Relaxed structures: GeSiO4

A uniaxial stress strained GeSiO4 along [100]. Positive strain is tensile. Indices refer to the conventional cell of the ordered crystal (Cmmm). On the tetragonal axes of the simpler crystal in which Si and Ge aren't told apart, [100] is of the type <110>. The atoms and the rest of the lattice relaxed, so that the only stress is the imposed one.

GeSiO4 (Cmmm), -2.4% uniaxial strain along [100], relaxed in PBE (VASP):
{"group": "Cmmm", "cell": {"a": 5.979, "b": 6.184, "c": 2.826}, "sites": [["Ge", "2a", 0, 0, 0], ["O", "4h", 0.2036, 0, 0.5], ["O", "4i", 0, 0.3142, 0], ["Si", "2c", 0, 0.5, 0.5]]}

GeSiO4 (Cmmm), -1.2% uniaxial strain along [100], relaxed in PBE (VASP):
{"group": "Cmmm", "cell": {"a": 6.053, "b": 6.192, "c": 2.813}, "sites": [["Ge", "2a", 0, 0, 0], ["O", "4h", 0.2033, 0, 0.5], ["O", "4i", 0, 0.3147, 0], ["Si", "2c", 0, 0.5, 0.5]]}

GeSiO4 (Cmmm), +1.2% uniaxial strain along [100], relaxed in PBE (VASP):
{"group": "Cmmm", "cell": {"a": 6.2, "b": 6.212, "c": 2.789}, "sites": [["Ge", "2a", 0, 0, 0], ["O", "4h", 0.2022, 0, 0.5], ["O", "4i", 0, 0.3159, 0], ["Si", "2c", 0, 0.5, 0.5]]}

GeSiO4 (Cmmm), +2.4% uniaxial strain along [100], relaxed in PBE (VASP):
{"group": "Cmmm", "cell": {"a": 6.222, "b": 6.273, "c": 2.778}, "sites": [["Ge", "2a", 0, 0, 0], ["O", "4g", 0.1835, 0.5, 0], ["O", "4j", 0, 0.2013, 0.5], ["Si", "2c", 0, 0.5, 0.5]]}

GeSiO4 (Cmmm), +2.4% uniaxial strain along [100], other dimensions held, relaxed in PBE (VASP):
{"group": "Cmmm", "cell": {"a": 6.202, "b": 6.273, "c": 2.801}, "sites": [["Ge", "2a", 0, 0, 0], ["O", "4g", 0.1838, 0.5, 0], ["O", "4j", 0, 0.2015, 0.5], ["Si", "2c", 0, 0.5, 0.5]]}
